Crystal record: Sr3PbSe4 (Pm-3m)

This crystal was modelled from SrSe (Fm-3m) by replacing 25% of the Sr by Pb in an ordered pattern.

Method
Quantum ESPRESSO relaxed the cell in PBEsol, with GBRV 1.5 ultrasoft PBEsol pseudopotentials, cutoffs of 40 Ry for the orbitals and 320 Ry for the density, and Gaussian smearing of 0.02 eV. That geometry also served for the hybrid HSE06@PBE (GPAW). A copy was also relaxed with the machine-learned potential PET-OMAD-S.

Computing times, on virtual CPUs of a shared server
Method | k-points | One run
PBEsol (Quantum ESPRESSO) | 4×4×4 | not given
GLLB-SC (GPAW) | 4×4×4 | 50 s on 2 CPUs
HSE06@PBE (GPAW) | 2×2×2 | 50 s on 2 CPUs
PET-OMAD-S | n/a | under 1 s on 1 CPU
One run is the wall time to compute the 8-atom cell from scratch, at fixed geometry with those k-points, plus any analysis of its bands, orbitals and charges, which differs between methods.

Spin-orbit coupling is left out of the properties listed below, though the crystal holds Pb.

Structure
data_Sr3PbSe4
_symmetry_space_group_name_H-M 'Pm-3m'
_symmetry_Int_Tables_number 221
_cell_length_a 6.177
_cell_length_b 6.177
_cell_length_c 6.177
_cell_angle_alpha 90
_cell_angle_beta 90
_cell_angle_gamma 90
loop_
_atom_site_label
_atom_site_fract_x
_atom_site_fract_y
_atom_site_fract_z
Se1 0.5 0.5 0.5
Se2 0 0 0.5
Pb1 0 0 0
Sr1 0 0.5 0.5

Sr has 6 Se at 3.09 Å; Pb has 6 Se at 3.09 Å.

Properties
Band gap (eV): PBEsol gives 1.27, HSE06@PBE gives 1.74
Formation energy (eV/atom): PBEsol gives −1.689, PET-OMAD-S gives −1.698
Volume per atom (Å³): PBEsol gives 29.46, PET-OMAD-S gives 29.46
Bulk modulus (GPa): PBEsol gives 47, PET-OMAD-S gives 44
Harmonic-mean electron mass (m_e): PBEsol gives 0.157
Harmonic-mean hole mass (m_e): PBEsol gives 0.15

In PBEsol the gap is direct in this ordered cell; the valence edge is mainly Se p and Pb s; the conduction edge is mainly Pb p. GLLB-SC in the program GPAW disagrees on the band gap, giving 2.20 eV.

Stability
At 0 K, PBEsol finds a vibration that is very soft or unstable, though PBEsol in the program VASP finds no imaginary vibration at the zone centre.